Crystal record: Cs2Ac2SeS3 (Pm)

Cs2Ac2SeS3 was derived from CsAcS2 (R-3m) by replacing 25% of the S by Se in an ordered pattern.

r2SCAN: meta-GGA DFT, gave the structure
HSE06: hybrid DFT, at the r2SCAN geometry
PBEsol: plane-wave DFT, relaxed for itself

Computing times, on virtual CPUs of a shared AMD EPYC server
Method | k-points | One run
r2SCAN | 6×4×3 | 2.2 min on 1 CPU
PBEsol | 6×4×3 | 2.5 min on 1 CPU
HISS | 3×2×2 | 2.2 min on 1 CPU
HSE06 | 3×2×2 | 1.9 min on 1 CPU
One run is the wall time to compute the 8-atom cell from scratch, at fixed geometry with those k-points, plus any analysis of its bands, orbitals and charges, which differs between methods.

Spin-orbit coupling is left out of the properties listed below, though the crystal holds Ac. The formation energy's elemental references include the S8 molecule.

The crystal is monoclinic (Pm). Its primitive cell in POSCAR format:
Cs2Ac2SeS3
1.0
4.516 0 0
0 -7.8214 0.0011
0 2.6083 -8.2017
Se S Cs Ac
1 3 2 2
Direct
0 0.765 0.2954
0.5 0.2715 0.3147
0 0.2297 0.6925
0.5 0.732 0.6924
0 0.0068 0.0002
0.5 0.4918 0.9955
0.5 0.0044 0.5049
0 0.4988 0.5045

Property | Method and value
Band gap (eV) | r2SCAN gives 2.90, HSE06 gives 3.40, PBEsol gives 2.38
Formation energy (eV/atom) | r2SCAN gives −2.173, PBEsol gives −1.875
Volume per atom (Å³) | r2SCAN gives 36.21, PBEsol gives 34.69
Mean static permittivity | r2SCAN gives 11.3, PBEsol gives 12.4
Bulk modulus (GPa) | PBEsol gives 36
Long-wavelength refractive index | r2SCAN gives 2.05, PBEsol gives 2.18

In r2SCAN the gap is nearly direct in this ordered cell; the valence edge is mainly Se p and S p; the conduction edge is mainly Ac d.

At 0 K, r2SCAN finds no imaginary vibration at the zone centre. Its r2SCAN energy of mixing from CsAcS2 and CsAcSe2 in the R-3m structure is +3 meV/atom.